Pb3Hf2SnO9 (Cm)

Pb3Hf2SnO9 was derived from Pb3Ti2SnO9 (Cm; itself made from PbTiO3 by substitution) by replacing Ti by Hf.

Method
r2SCAN: meta-GGA DFT (VASP), gave the structure
PBEsol: plane-wave DFT (VASP), relaxed for itself
revPBE: plane-wave DFT (GPAW), at the r2SCAN geometry

Computing times, on virtual CPUs of a shared server
Method | k-points | One run
r2SCAN (VASP) | 6×6×5 | not given
r2SCAN (GPAW) | 6×6×5 | 17 min on 8 CPUs
PBEsol (VASP) | 6×6×5 | not given
revPBE (GPAW) | 6×6×5 | 5.9 min on 8 CPUs
SCAN (VASP) | 6×6×5 | not given
One run is the wall time to compute the 15-atom cell from scratch, at fixed geometry with those k-points, plus any analysis of its bands, orbitals and charges, which differs between methods.

Spin-orbit coupling is left out of the properties listed below, though the crystal holds Pb.

Structure
data_Pb3Hf2SnO9
_symmetry_space_group_name_H-M 'Cm'
_symmetry_Int_Tables_number 8
_cell_length_a 10.183
_cell_length_b 5.817
_cell_length_c 7.135
_cell_angle_alpha 90
_cell_angle_beta 90.48
_cell_angle_gamma 90
loop_
_atom_site_label
_atom_site_fract_x
_atom_site_fract_y
_atom_site_fract_z
O1 0.2481 0.2381 0.0164
O2 0.5029 0 0.0288
O3 0.4159 0.2603 0.6814
O4 0.1694 0 0.6939
O5 0.0821 0.2605 0.3466
O6 0.834 0 0.3638
Hf1 0.351 0 0.843
Hf2 0.0172 0 0.5101
Sn1 0.6811 0 0.1787
Pb1 0.0494 0 0.9975
Pb2 0.7153 0 0.6619
Pb3 0.3778 0 0.3238

Properties
Property | Method and value
Band gap (eV) | r2SCAN gives 3.51, PBEsol gives 2.96, revPBE gives 3.08
Formation energy (eV/atom) | r2SCAN gives −2.452, PBEsol gives −2.282
Volume per atom (Å³) | r2SCAN gives 14.09, PBEsol gives 13.99

In r2SCAN the gap is nearly direct; the valence edge is mainly O p and Pb s. The machine-learned potential SevenNet-l3i5 has no result, as it relaxes the parent to another structure.